Relaxed structures: Si

The amount of As in Si was varied, by putting it in place of one Si atom in cells of 64, 32 and 16 atoms. In each cell the atoms and the lattice relaxed.

As substituting for Si in Si (Ia-3), 1.56% As, relaxed in r2SCAN (VASP):
{"group": "R3", "cell": {"a": 18.799, "c": 11.507}, "sites": [["As", "3a", 0, 0, 0.8571], ["Si", "3a", 0, 0, 0.1499], ["Si", "3a", 0, 0, 0.351], ["Si", "3a", 0, 0, 0.6507], ["Si", "9b", 0.0001, 0.5003, 0.8496], ["Si", "9b", 0.0005, 0.501, 0.3511], ["Si", "9b", 0.0159, 0.1376, 0.8835], ["Si", "9b", 0.0161, 0.633, 0.8835], ["Si", "9b", 0.0163, 0.1332, 0.3829], ["Si", "9b", 0.0169, 0.634, 0.384], ["Si", "9b", 0.0337, 0.2165, 0.7133], ["Si", "9b", 0.0339, 0.2165, 0.2166], ["Si", "9b", 0.0497, 0.3493, 0.9498], ["Si", "9b", 0.0497, 0.8496, 0.9505], ["Si", "9b", 0.0498, 0.3499, 0.4498], ["Si", "9b", 0.0501, 0.8495, 0.4501], ["Si", "9b", 0.1329, 0.1169, 0.117], ["Si", "9b", 0.1331, 0.1176, 0.6171], ["Si", "9b", 0.1506, 0.7, 0.9501], ["Si", "9b", 0.1517, 0.7009, 0.451], ["Si", "9b", 0.1665, 0.3336, 0.4828], ["Si", "9b", 0.1668, 0.8332, 0.9813], ["Si", "9b", 0.1823, 0.465, 0.7178], ["Si", "9b", 0.1836, 0.4664, 0.2153]]}

As substituting for Si in Si (Ia-3), 1.56% As, relaxed in PBE (GPAW):
{"group": "R3", "cell": {"a": 18.883, "c": 11.552}, "sites": [["As", "3a", 0, 0, 0.8576], ["Si", "3a", 0, 0, 0.1509], ["Si", "3a", 0, 0, 0.3533], ["Si", "3a", 0, 0, 0.6492], ["Si", "9b", 0, 0.501, 0.351], ["Si", "9b", 0, 0.5002, 0.6477], ["Si", "9b", 0.0003, 0.5003, 0.8504], ["Si", "9b", 0.0156, 0.6327, 0.8831], ["Si", "9b", 0.0159, 0.1329, 0.3829], ["Si", "9b", 0.0163, 0.1383, 0.8831], ["Si", "9b", 0.0165, 0.6338, 0.3836], ["Si", "9b", 0.0339, 0.2161, 0.2164], ["Si", "9b", 0.0342, 0.2173, 0.7132], ["Si", "9b", 0.0492, 0.849, 0.951], ["Si", "9b", 0.0493, 0.3491, 0.4505], ["Si", "9b", 0.0498, 0.3491, 0.9504], ["Si", "9b", 0.0499, 0.8491, 0.4501], ["Si", "9b", 0.1327, 0.1168, 0.1175], ["Si", "9b", 0.1329, 0.1175, 0.6169], ["Si", "9b", 0.1507, 0.7003, 0.9502], ["Si", "9b", 0.152, 0.7008, 0.4509], ["Si", "9b", 0.1667, 0.3337, 0.4815], ["Si", "9b", 0.182, 0.4649, 0.7174], ["Si", "9b", 0.183, 0.4661, 0.2153]]}

As substituting for Si in Si (Ia-3), 3.12% As, relaxed in r2SCAN (VASP):
{"group": "R3", "cell": {"a": 9.399, "c": 23.01}, "sites": [["As", "3a", 0, 0, 0.3233], ["Si", "3a", 0, 0, 0.0743], ["Si", "3a", 0, 0, 0.175], ["Si", "3a", 0, 0, 0.4267], ["Si", "3a", 0, 0, 0.574], ["Si", "3a", 0, 0, 0.6752], ["Si", "3a", 0, 0, 0.8251], ["Si", "3a", 0, 0, 0.9262], ["Si", "9b", 0.0297, 0.7642, 0.9412], ["Si", "9b", 0.0308, 0.7659, 0.6913], ["Si", "9b", 0.0314, 0.7662, 0.1913], ["Si", "9b", 0.0323, 0.7653, 0.4415], ["Si", "9b", 0.0927, 0.3916, 0.9749], ["Si", "9b", 0.0998, 0.4018, 0.4755], ["Si", "9b", 0.1001, 0.4014, 0.2247], ["Si", "9b", 0.1004, 0.4004, 0.7262]]}

As substituting for Si in Si (Ia-3), 3.12% As, relaxed in PBE (GPAW):
{"group": "R3", "cell": {"a": 9.433, "c": 23.107}, "sites": [["As", "3a", 0, 0, 0.677], ["Si", "3a", 0, 0, 0.0733], ["Si", "3a", 0, 0, 0.1749], ["Si", "3a", 0, 0, 0.3247], ["Si", "3a", 0, 0, 0.4264], ["Si", "3a", 0, 0, 0.5727], ["Si", "3a", 0, 0, 0.8249], ["Si", "3a", 0, 0, 0.9261], ["Si", "9b", 0.0302, 0.2643, 0.191], ["Si", "9b", 0.0313, 0.2649, 0.4419], ["Si", "9b", 0.0326, 0.2658, 0.9403], ["Si", "9b", 0.0337, 0.2754, 0.6917], ["Si", "9b", 0.0969, 0.6951, 0.7255], ["Si", "9b", 0.0982, 0.6982, 0.2252], ["Si", "9b", 0.0987, 0.6963, 0.9754], ["Si", "9b", 0.0987, 0.6967, 0.4755]]}

As substituting for Si in Si (Ia-3), 6.25% As, relaxed in r2SCAN (VASP):
{"group": "R3", "cell": {"a": 9.411, "c": 11.516}, "sites": [["As", "3a", 0, 0, 0.8528], ["Si", "3a", 0, 0, 0.1509], ["Si", "3a", 0, 0, 0.3534], ["Si", "3a", 0, 0, 0.6447], ["Si", "9b", 0.0302, 0.2643, 0.118], ["Si", "9b", 0.031, 0.2665, 0.6174], ["Si", "9b", 0.0925, 0.6991, 0.5491], ["Si", "9b", 0.1013, 0.6997, 0.0482]]}

As substituting for Si in Si (Ia-3), 6.25% As, relaxed in PBE (GPAW):
{"group": "R3", "cell": {"a": 9.454, "c": 11.567}, "sites": [["As", "3a", 0, 0, 0.853], ["Si", "3a", 0, 0, 0.1508], ["Si", "3a", 0, 0, 0.3543], ["Si", "3a", 0, 0, 0.6433], ["Si", "9b", 0.0293, 0.2638, 0.1184], ["Si", "9b", 0.0303, 0.2661, 0.6176], ["Si", "9b", 0.0919, 0.6988, 0.5489], ["Si", "9b", 0.1014, 0.6997, 0.048]]}
